Orthorhombic Cu2CdGeSe2Te2 from first principles

The starting structure is a calculated one from the Open Quantum Materials Database.

How was it computed?
r2SCAN: meta-GGA DFT (our DFT code), gave the structure
PBEsol: plane-wave DFT (our DFT code), relaxed for itself
PET-MAD-S 1.6: machine-learned potential, relaxed for itself
OFR2: meta-GGA DFT (VASP), at the r2SCAN geometry

Computing times, on virtual CPUs of a shared AMD EPYC server
Method | k-points | One run
r2SCAN (our DFT code) | 7×7×7 | 3.2 min on 1 CPU
r2SCAN (VASP) | 7×7×7 | not given
PBEsol (our DFT code) | 7×7×7 | 75 s on 2 CPUs
OFR2 (VASP) | 7×7×7 | not given
rSCAN (VASP) | 7×7×7 | not given
HISS (our DFT code) | 7×7×7 | 88 s on 12 CPUs
HSE06 (our DFT code) | 7×7×7 | 87 s on 12 CPUs
PET-MAD-S 1.6 | n/a | under 1 s on 1 CPU
One run is the wall time to compute the 8-atom cell from scratch, at fixed geometry with those k-points, plus any analysis of its bands, orbitals and charges, which differs between methods.

OFR2 is an orbital-free form of r2SCAN, made for metals, which takes the density's Laplacian in place of the kinetic energy density. The density of states is a broadened average over interpolated bands, and can be 20% or more from the value at the Fermi level itself.

Where are the atoms?
The crystal is orthorhombic (Fmm2). Its primitive cell in POSCAR format:
Cu2CdGeSe2Te2
1.0
0 4.2456 5.7588
4.223 0 5.7588
4.223 4.2456 0
Cu Ge Se Cd Te
2 1 2 1 2
Direct
0.4996 0.4996 0.0004
0.9996 0.9996 0.5004
0.2675 0.2675 0.7325
0.6258 0.1688 0.3742
0.1688 0.6258 0.8312
0.773 0.773 0.227
0.3619 0.8867 0.1133
0.8867 0.3619 0.6381

What does the calculation predict?
Method | Formation energy (eV/atom) | Bulk modulus (GPa) | Density of states within 0.4 eV of E_F (states/eV per atom) | Shear modulus (GPa)
r2SCAN | −0.304 | n/a | 0.10 | n/a
PBEsol | −0.206 | 59 | 0.15 | 22
PET-MAD-S 1.6 | −0.312 | 54 | n/a | 20
OFR2 | n/a | n/a | 0.14 | n/a

What is known of its stability?
At 0 K, PBEsol finds no imaginary vibration at the zone centre.